Ti2VC2 (R-3m)

Ti2VC2 was modelled from Ta2VC2 (R-3m) by replacing Ta by Ti.

How was it computed?
We optimised the atoms and lattice with plane-wave r2SCAN in our DFT code, keeping the symmetry. For comparison we relaxed it with the hybrid HSE06 (our DFT code).

Computing times, on virtual CPUs of a shared AMD EPYC server
Method | k-points | One run
r2SCAN (our DFT code) | 13×13×13 | 37 s on 1 CPU
MS1 (VASP) | 13×13×13 | not given
r2SCAN+D3(BJ) (our DFT code) | 13×13×13 | 33 s on 1 CPU
HSE06 (our DFT code) | 11×11×11 | 34 s on 6 CPUs
One run is the wall time to compute the 5-atom cell from scratch, at fixed geometry with those k-points, plus any analysis of its bands, orbitals and charges, which differs between methods.

The formation energy's elemental references include diamond-cubic C. The plasma energy is the unscreened one, from the bands' slopes on the Fermi surface, which was sampled on a fine grid of its own, and not on the k-mesh. It is not the plasmon's energy, which is shifted by transitions between bands. Among metals that have been measured, Drude fits to optical data mostly come within 10% of such values for simple and noble metals. They are up to about 40% lower for transition metals and their compounds, and lower still for strongly correlated ones. The mean over directions is a root mean square. The product ρλ of resistivity and mean free path follows from the Fermi surface alone, which was sampled on a fine grid of its own, and not on the k-mesh. It assumes one mean free path λ for all electrons, and gives neither ρ nor λ by itself. The smaller it is, the less resistivity a thin film's or wire's surfaces add. As a guide to real films it is rough: among metals that have been measured, fits to resistivity against thickness match it for some, and are larger for most, at times tenfold. The mean over directions is a harmonic one. HSE06 tends to make a metal's bands too wide and its moments too large, so a GGA is often nearer to measurement.

What does the calculation predict?
Property | r2SCAN | HSE06
Formation energy (eV/atom) | −0.771 | −0.773
Volume per atom (Å³) | 11.38 | 11.20
Drude plasma energy (mean over directions), in eV | 3.70 | n/a
Resistivity times mean free path, ρλ (mean over directions), in 10⁻¹⁶ Ω m² | 11.0 | n/a

It has no band gap in r2SCAN, and the states at the Fermi level are mainly Ti d and V d. It has none in HSE06 either.

What is known of its stability?
At 0 K, PBEsol in our DFT code finds an imaginary vibration in a supercell of 625 atoms, which may only come from too few k-points.

Where are the atoms?
data_Ti2VC2
_symmetry_space_group_name_H-M 'R-3m'
_symmetry_Int_Tables_number 166
_cell_length_a 3.027
_cell_length_b 3.027
_cell_length_c 21.512
_cell_angle_alpha 90
_cell_angle_beta 90
_cell_angle_gamma 120
loop_
_atom_site_label
_atom_site_fract_x
_atom_site_fract_y
_atom_site_fract_z
C1 0 0 0.389
V1 0 0 0
Ti1 0 0 0.2265